Relaxed structures: W2Mo3N5

The amount of Hf in W2Mo3N5 was varied, by putting it in place of one W atom in cells of 40 and 20 atoms. In each cell the atoms and the lattice relaxed.

W2Mo3N5 (P-6m2), relaxed in TPSS (VASP):
{"group": "P-6m2", "cell": {"a": 2.858, "c": 14.451}, "sites": [["Mo", "1a", 0, 0, 0], ["Mo", "2g", 0, 0, 0.1989], ["N", "1f", "2/3", "1/3", 0.5], ["N", "2i", "2/3", "1/3", 0.0994], ["N", "2i", "2/3", "1/3", 0.3035], ["W", "2g", 0, 0, 0.3995]]}

Hf substituting for W in W2Mo3N5 (P-6m2), 12.5% Hf, relaxed in PBEsol (VASP):
{"group": "P3m1", "cell": {"a": 5.719, "c": 14.21}, "sites": [["Hf", "1c", "2/3", "1/3", 0.3988], ["Mo", "1c", "2/3", "1/3", 0.0001], ["Mo", "1c", "2/3", "1/3", 0.1979], ["Mo", "1c", "2/3", "1/3", 0.8014], ["Mo", "3d", 0.1655, 0.3309, 0.198], ["Mo", "3d", 0.1655, 0.331, 0.8021], ["Mo", "3d", 0.1663, 0.3326, 0.9999], ["N", "1a", 0, 0, 0.1015], ["N", "1a", 0, 0, 0.3033], ["N", "1a", 0, 0, 0.4994], ["N", "1a", 0, 0, 0.6963], ["N", "1a", 0, 0, 0.9012], ["N", "3d", 0, 0.5, 0.9009], ["N", "3d", 0.0009, 0.5004, 0.0997], ["N", "3d", 0.0012, 0.5006, 0.698], ["N", "3d", 0.0032, 0.5016, 0.5019], ["N", "3d", 0.0055, 0.5028, 0.299], ["W", "1c", "2/3", "1/3", 0.6017], ["W", "3d", 0.166, 0.332, 0.6013], ["W", "3d", 0.1665, 0.3329, 0.3989]]}

Hf substituting for W in W2Mo3N5 (P-6m2), 25% Hf, relaxed in PBEsol (VASP):
20
Lattice="-1.4329 -2.4819 0 2.8659 0 0 0 0 28.4956" pbc="T T T"
N 0 -1.655 1.387
Mo 0 0 2.768
N 0 -1.655 4.124
Hf 0 0 5.68
N 0 -1.655 7.272
W 0 0 8.625
N 0 -1.655 9.988
Mo 0 0 11.466
N 0 -1.655 12.85
Mo 0 0 14.277
N 0 -1.655 15.68
Mo 0 0 17.092
N 0 -1.655 18.562
W 0 0 19.934
N 0 -1.655 21.365
W 0 0 22.795
N 0 -1.655 24.168
Mo 0 0 25.642
N 0 -1.655 27.07
Mo 0 0 28.457

Hf substituting for W in W2Mo3N5 (P-6m2), 25% Hf, relaxed in TPSS (VASP):
20
Lattice="-1.4408 -2.4956 0 2.8816 0 0 0 0 28.8329" pbc="T T T"
N 0 -1.664 1.407
Mo 0 0 2.809
N 0 -1.664 4.19
Hf 0 0 5.752
N 0 -1.664 7.356
W 0 0 8.72
N 0 -1.664 10.088
Mo 0 0 11.595
N 0 -1.664 13.001
Mo 0 0 14.447
N 0 -1.664 15.869
Mo 0 0 17.302
N 0 -1.664 18.801
W 0 0 20.177
N 0 -1.664 21.619
W 0 0 23.058
N 0 -1.664 24.435
Mo 0 0 25.937
N 0 -1.664 27.385
Mo 0 0 28.796
